Trigonal Nd2Fe15Al2 from first principles

The starting structure is Materials Project mp-1179971.

VASP relaxed the atoms and the lattice in PBE, with PBE PAW potentials (Al, Fe_pv, Nd_3), a 520 eV cutoff, Gaussian smearing of 0.1 eV and 4×4×4 k-points along the computed cell's own vectors. The spins are collinear and spin–orbit coupling is left out, so no moment has an orbital part. An atom's moment is the part within a sphere round it, so the atoms' moments needn't add up to the cell's. In a test, such moments on V to Ni lay typically 0.2 to 0.4 μB from measured ordered moments.

Computing times, on virtual CPUs of a shared Intel Xeon server
Method | k-points | Work | Runs | Total CPU time
PBE (VASP) | 4×4×4 | 1 cell of 19 atoms, relaxed | 2 | 56 min
A total includes any relaxation, mostly from another method's geometry, and further runs for band edges, spin states, other properties or references, whose cells and meshes can differ.

The 4f electrons of Nd are frozen in the core, as in Nd³⁺, so no computed moment includes theirs. By Hund's rules the free ion has 3.27 μB, from spin and orbit together, and a crystal's field can lower that. The PBE formation energy is against the pure elements, each relaxed by the same method, and has no fitted corrections. In a test on known compounds, such values lay typically 0.05 eV per atom from measured enthalpies, and over 0.18 in one case of ten. It doesn't show whether the crystal is stable against other compounds.

Property | Method and value
Net spin moment of the 19-atom cell, without the 4f electrons of Nd | PBE gives 28.07 μB
Formation energy | PBE gives −0.039 eV/atom
Volume | PBE gives 13.68 Å³ per atom

In PBE the state given has parallel spins, and no gap or one of under 0.1 eV. Its spins started with sizes of 3 μB on Fe. The crystal was relaxed from a start with parallel spins. No other order was tried, so the true one is left open. The relaxation kept the symmetry of the atoms and their starting spins. Any distortions of under 0.02 Å were then averaged out.

The crystal is trigonal (R-3m). Its 19-atom cell in extended XYZ format, in Å:
19
Lattice="4.2212 2.4371 4.2101 -4.2212 2.4371 4.2101 0 -4.8742 4.2101" pbc="T T T"
Al 0 0 11.35
Al 0 0 1.28
Fe -2.111 1.219 2.105
Fe 0 -2.437 2.105
Fe 2.111 1.219 2.105
Fe 1.22 -2.761 4.21
Fe 1.781 2.437 4.21
Fe -3.001 0.323 4.21
Fe -1.781 2.437 4.21
Fe -1.22 -2.761 4.21
Fe 3.001 0.323 4.21
Fe -2.12 1.224 6.405
Fe 0 -2.447 6.405
Fe 2.12 1.224 6.405
Fe 2.12 -1.224 6.225
Fe 0 2.447 6.225
Fe -2.12 -1.224 6.225
Nd 0 0 8.25
Nd 0 0 4.38

Spin moments in μB, without the 4f electrons of Nd, in the same order of atoms:
PBE: −0.07 −0.07 1.68 1.68 1.68 2.16 2.16 2.16 2.16 2.16 2.16 1.97 1.97 1.97 1.97 1.97 1.97 −0.26 −0.26